Relaxed structures: MgPb3Sn2S6

In MgPb3Sn2S6, one S atom in 18 (site 6 of 6) was replaced by P, Cl or Se. All runs used one cell of 36 atoms, in which the atoms and the lattice relaxed.

MgPb3Sn2S6 (P3m1), relaxed in HSE06 (doubtful: the cell's symmetry or starting geometry may have kept it from a lower structure):
{"group": "P3m1", "cell": {"a": 4.088, "c": 20.243}, "sites": [["Mg", "1a", 0, 0, 0.9969], ["Pb", "1a", 0, 0, 0.5051], ["Pb", "1b", "1/3", "2/3", 0.3294], ["Pb", "1c", "2/3", "1/3", 0.1538], ["S", "1a", 0, 0, 0.24], ["S", "1a", 0, 0, 0.7584], ["S", "1b", "1/3", "2/3", 0.0619], ["S", "1b", "1/3", "2/3", 0.5921], ["S", "1c", "2/3", "1/3", 0.4158], ["S", "1c", "2/3", "1/3", 0.9272], ["Sn", "1b", "1/3", "2/3", 0.843], ["Sn", "1c", "2/3", "1/3", 0.6763]]}

MgPb3Sn2S6 (P3m1), relaxed in HISS (doubtful: the cell's symmetry or starting geometry may have kept it from a lower structure):
{"group": "P3m1", "cell": {"a": 4.079, "c": 20.205}, "sites": [["Mg", "1a", 0, 0, 0.0025], ["Pb", "1a", 0, 0, 0.495], ["Pb", "1b", "1/3", "2/3", 0.6703], ["Pb", "1c", "2/3", "1/3", 0.8456], ["S", "1a", 0, 0, 0.242], ["S", "1a", 0, 0, 0.7599], ["S", "1b", "1/3", "2/3", 0.4084], ["S", "1b", "1/3", "2/3", 0.9376], ["S", "1c", "2/3", "1/3", 0.0733], ["S", "1c", "2/3", "1/3", 0.5844], ["Sn", "1b", "1/3", "2/3", 0.157], ["Sn", "1c", "2/3", "1/3", 0.3239]]}

P substituting for S (site 6 of 6) in MgPb3Sn2S6 (P3m1), 1 in 18, relaxed in r2SCAN (doubtful: the cells may differ in a second way, such as a distortion that only some of them made, so their differences needn't come from the stated change):
{"group": "P31m", "cell": {"a": 7.049, "c": 20.745}, "sites": [["Mg", "3c", 0, 0.3317, 0.0017], ["P", "1a", 0, 0, 0.9296], ["Pb", "1a", 0, 0, 0.6747], ["Pb", "2b", "1/3", "2/3", 0.6783], ["Pb", "3c", 0, 0.3262, 0.5022], ["Pb", "3c", 0, 0.678, 0.8514], ["S", "1a", 0, 0, 0.4197], ["S", "2b", "1/3", "2/3", 0.3949], ["S", "2b", "1/3", "2/3", 0.9393], ["S", "3c", 0, 0.3305, 0.756], ["S", "3c", 0, 0.3772, 0.2386], ["S", "3c", 0, 0.6721, 0.5817], ["S", "3c", 0, 0.6888, 0.0686], ["Sn", "1a", 0, 0, 0.1424], ["Sn", "2b", "1/3", "2/3", 0.1643], ["Sn", "3c", 0, 0.6699, 0.3266]]}

P substituting for S (site 6 of 6) in MgPb3Sn2S6 (P3m1), 1 in 18, relaxed in PBEsol:
{"group": "P31m", "cell": {"a": 6.974, "c": 20.202}, "sites": [["Mg", "3c", 0, 0.3375, 0.0026], ["P", "1a", 0, 0, 0.9357], ["Pb", "1a", 0, 0, 0.6739], ["Pb", "2b", "1/3", "2/3", 0.6748], ["Pb", "3c", 0, 0.3323, 0.4984], ["Pb", "3c", 0, 0.6786, 0.8505], ["S", "1a", 0, 0, 0.406], ["S", "2b", "1/3", "2/3", 0.4038], ["S", "2b", "1/3", "2/3", 0.9379], ["S", "3c", 0, 0.3315, 0.7573], ["S", "3c", 0, 0.3389, 0.2384], ["S", "3c", 0, 0.6661, 0.5814], ["S", "3c", 0, 0.6667, 0.0722], ["Sn", "1a", 0, 0, 0.1567], ["Sn", "2b", "1/3", "2/3", 0.1577], ["Sn", "3c", 0, 0.6671, 0.3257]]}

P substituting for S (site 6 of 6) in MgPb3Sn2S6 (P3m1), 1 in 18, relaxed in HSE06 (doubtful: the cells may differ in a second way, such as a distortion that only some of them made, so their differences needn't come from the stated change):
{"group": "P31m", "cell": {"a": 7.046, "c": 20.663}, "sites": [["Mg", "3c", 0, 0.3317, 0.0017], ["P", "1a", 0, 0, 0.9296], ["Pb", "1a", 0, 0, 0.6749], ["Pb", "2b", "1/3", "2/3", 0.6784], ["Pb", "3c", 0, 0.3254, 0.5021], ["Pb", "3c", 0, 0.6785, 0.8516], ["S", "1a", 0, 0, 0.4191], ["S", "2b", "1/3", "2/3", 0.3955], ["S", "2b", "1/3", "2/3", 0.9391], ["S", "3c", 0, 0.3306, 0.7561], ["S", "3c", 0, 0.3751, 0.2385], ["S", "3c", 0, 0.672, 0.5817], ["S", "3c", 0, 0.6889, 0.0686], ["Sn", "1a", 0, 0, 0.1429], ["Sn", "2b", "1/3", "2/3", 0.1638], ["Sn", "3c", 0, 0.6684, 0.3264]]}

Cl substituting for S (site 6 of 6) in MgPb3Sn2S6 (P3m1), 1 in 18, spin-polarized, relaxed in r2SCAN (doubtful: the cells may differ in a second way, such as a distortion that only some of them made, so their differences needn't come from the stated change):
{"group": "P31m", "cell": {"a": 7.033, "c": 21.143}, "sites": [["Cl", "1a", 0, 0, 0.9336], ["Mg", "3c", 0, 0.3534, 0.0048], ["Pb", "1a", 0, 0, 0.6707], ["Pb", "2b", "1/3", "2/3", 0.6697], ["Pb", "3c", 0, 0.3317, 0.4993], ["Pb", "3c", 0, 0.6532, 0.8416], ["S", "1a", 0, 0, 0.4286], ["S", "2b", "1/3", "2/3", 0.3968], ["S", "2b", "1/3", "2/3", 0.9375], ["S", "3c", 0, 0.3378, 0.7621], ["S", "3c", 0, 0.3835, 0.2427], ["S", "3c", 0, 0.6764, 0.5877], ["S", "3c", 0, 0.6939, 0.0636], ["Sn", "1a", 0, 0, 0.1367], ["Sn", "2b", "1/3", "2/3", 0.1684], ["Sn", "3c", 0, 0.6708, 0.3268]]}

Cl substituting for S (site 6 of 6) in MgPb3Sn2S6 (P3m1), 1 in 18, spin-polarized, relaxed in PBEsol:
{"group": "P31m", "cell": {"a": 6.964, "c": 20.451}, "sites": [["Cl", "1a", 0, 0, 0.9444], ["Mg", "3c", 0, 0.3509, 0.0085], ["Pb", "1a", 0, 0, 0.667], ["Pb", "2b", "1/3", "2/3", 0.6676], ["Pb", "3c", 0, 0.3335, 0.4936], ["Pb", "3c", 0, 0.6538, 0.8424], ["S", "1a", 0, 0, 0.4064], ["S", "2b", "1/3", "2/3", 0.4047], ["S", "2b", "1/3", "2/3", 0.9399], ["S", "3c", 0, 0.3361, 0.761], ["S", "3c", 0, 0.337, 0.2404], ["S", "3c", 0, 0.6687, 0.583], ["S", "3c", 0, 0.6745, 0.0726], ["Sn", "1a", 0, 0, 0.159], ["Sn", "2b", "1/3", "2/3", 0.1605], ["Sn", "3c", 0, 0.6667, 0.3244]]}

Se substituting for S (site 6 of 6) in MgPb3Sn2S6 (P3m1), 1 in 18, relaxed in r2SCAN (doubtful: the cells may differ in a second way, such as a distortion that only some of them made, so their differences needn't come from the stated change):
{"group": "P31m", "cell": {"a": 7.163, "c": 20.965}, "sites": [["Mg", "3c", 0, 0.3556, 0.9883], ["Pb", "1a", 0, 0, 0.6645], ["Pb", "2b", "1/3", "2/3", 0.6664], ["Pb", "3c", 0, 0.3402, 0.4959], ["Pb", "3c", 0, 0.6656, 0.8358], ["S", "1a", 0, 0, 0.408], ["S", "2b", "1/3", "2/3", 0.4232], ["S", "2b", "1/3", "2/3", 0.9309], ["S", "3c", 0, 0.3006, 0.2551], ["S", "3c", 0, 0.3335, 0.7595], ["S", "3c", 0, 0.5994, 0.0723], ["S", "3c", 0, 0.6626, 0.5895], ["Se", "1a", 0, 0, 0.9456], ["Sn", "1a", 0, 0, 0.1815], ["Sn", "2b", "1/3", "2/3", 0.1432], ["Sn", "3c", 0, 0.6802, 0.328]]}

Se substituting for S (site 6 of 6) in MgPb3Sn2S6 (P3m1), 1 in 18, relaxed in PBEsol:
{"group": "P31m", "cell": {"a": 7.038, "c": 20.036}, "sites": [["Mg", "3c", 0, 0.3467, 0.0053], ["Pb", "1a", 0, 0, 0.6697], ["Pb", "2b", "1/3", "2/3", 0.6697], ["Pb", "3c", 0, 0.3333, 0.4948], ["Pb", "3c", 0, 0.6636, 0.8444], ["S", "1a", 0, 0, 0.4067], ["S", "2b", "1/3", "2/3", 0.4073], ["S", "2b", "1/3", "2/3", 0.9377], ["S", "3c", 0, 0.3309, 0.7579], ["S", "3c", 0, 0.332, 0.2421], ["S", "3c", 0, 0.6657, 0.5828], ["S", "3c", 0, 0.666, 0.0742], ["Se", "1a", 0, 0, 0.9382], ["Sn", "1a", 0, 0, 0.1594], ["Sn", "2b", "1/3", "2/3", 0.1592], ["Sn", "3c", 0, 0.6667, 0.3246]]}

Se substituting for S (site 6 of 6) in MgPb3Sn2S6 (P3m1), 1 in 18, relaxed in HSE06 (doubtful: the cells may differ in a second way, such as a distortion that only some of them made, so their differences needn't come from the stated change):
{"group": "P31m", "cell": {"a": 7.155, "c": 21.7}, "sites": [["Mg", "3c", 0, 0.3562, 0.9772], ["Pb", "1a", 0, 0, 0.6639], ["Pb", "2b", "1/3", "2/3", 0.6661], ["Pb", "3c", 0, 0.3406, 0.5006], ["Pb", "3c", 0, 0.6656, 0.8302], ["S", "1a", 0, 0, 0.4155], ["S", "2b", "1/3", "2/3", 0.4326], ["S", "2b", "1/3", "2/3", 0.9236], ["S", "3c", 0, 0.2985, 0.2675], ["S", "3c", 0, 0.3337, 0.7579], ["S", "3c", 0, 0.5816, 0.0627], ["S", "3c", 0, 0.6621, 0.5931], ["Se", "1a", 0, 0, 0.939], ["Sn", "1a", 0, 0, 0.1985], ["Sn", "2b", "1/3", "2/3", 0.13], ["Sn", "3c", 0, 0.6834, 0.337]]}

Se substituting for S (site 6 of 6) in MgPb3Sn2S6 (P3m1), 1 in 18, relaxed in HISS (doubtful: the cells may differ in a second way, such as a distortion that only some of them made, so their differences needn't come from the stated change):
{"group": "P31m", "cell": {"a": 7.131, "c": 21.78}, "sites": [["Mg", "3c", 0, 0.3558, 0.9761], ["Pb", "1a", 0, 0, 0.6639], ["Pb", "2b", "1/3", "2/3", 0.6668], ["Pb", "3c", 0, 0.3413, 0.5019], ["Pb", "3c", 0, 0.6652, 0.8298], ["S", "1a", 0, 0, 0.4124], ["S", "2b", "1/3", "2/3", 0.4365], ["S", "2b", "1/3", "2/3", 0.9231], ["S", "3c", 0, 0.2939, 0.2667], ["S", "3c", 0, 0.3324, 0.7585], ["S", "3c", 0, 0.576, 0.0624], ["S", "3c", 0, 0.6589, 0.5946], ["Se", "1a", 0, 0, 0.9383], ["Sn", "1a", 0, 0, 0.1971], ["Sn", "2b", "1/3", "2/3", 0.1288], ["Sn", "3c", 0, 0.6878, 0.3359]]}
